Crystal record: MgZr3Ir2NiAl2 (Amm2)

The starting structure is a calculated one from the Open Quantum Materials Database.

Method
We optimised the atoms and lattice with plane-wave r2SCAN, keeping the symmetry. For comparison we relaxed it with the hybrid HSE06.

Computing times, on virtual CPUs of a shared AMD EPYC server
Method | k-points | One run
r2SCAN | 9×5×5 | 85 s on 1 CPU
r2SCAN+SOC | 9×5×5 | 1.8 min on 2 CPUs
HSE06 | 9×5×5 | 2.2 min on 6 CPUs
One run is the wall time to compute the 9-atom cell from scratch, at fixed geometry with those k-points, plus any analysis of its bands, orbitals and charges, which differs between methods.

The properties listed below are for a state with no moment on Ni. The resistivity is only the part that phonons cause in a perfect, ordered crystal, by the Boltzmann equation with harmonic phonons and no thermal expansion. In tests, half of 74 compounds measured 1.1 to 2 times r2SCAN's value, or 1.2 to 2.1 times PBEsol's, in part from their defects. A quarter measured more, carbides often several times as much, and a few about a third less than was computed. Spin-orbit coupling is left out, and can matter with Ir: in tests with Ta, W, Re, Ir and Pt, leaving it out put the resistivity 4 to 36% low. The mean over directions is the inverse of the mean conductivity, and is near a polycrystal's value. HSE06 tends to make a metal's bands too wide and its moments too large, so a GGA is often nearer to measurement.

Properties
Formation energy (eV/atom): r2SCAN gives −0.773, HSE06 gives −0.820
Volume per atom (Å³): r2SCAN gives 17.24, HSE06 gives 17.11
Resistivity from phonons at 300 K (mean over directions), in μΩ cm: r2SCAN gives 51.0

It has no band gap in r2SCAN. It has none in HSE06 either.

Stability
At 0 K, r2SCAN finds no imaginary vibration in a supercell of 144 atoms.

Structure
data_MgZr3Ir2NiAl2
_symmetry_space_group_name_H-M 'Amm2'
_symmetry_Int_Tables_number 38
_cell_length_a 3.526
_cell_length_b 12.296
_cell_length_c 7.16
_cell_angle_alpha 90
_cell_angle_beta 90
_cell_angle_gamma 90
loop_
_atom_site_label
_atom_site_fract_x
_atom_site_fract_y
_atom_site_fract_z
Mg1 0 0 0.9968
Al1 0 0.3781 0.1316
Ni1 0.5 0 0.7359
Zr1 0.5 0 0.3514
Zr2 0.5 0.2918 0.4589
Ir1 0 0.1698 0.2577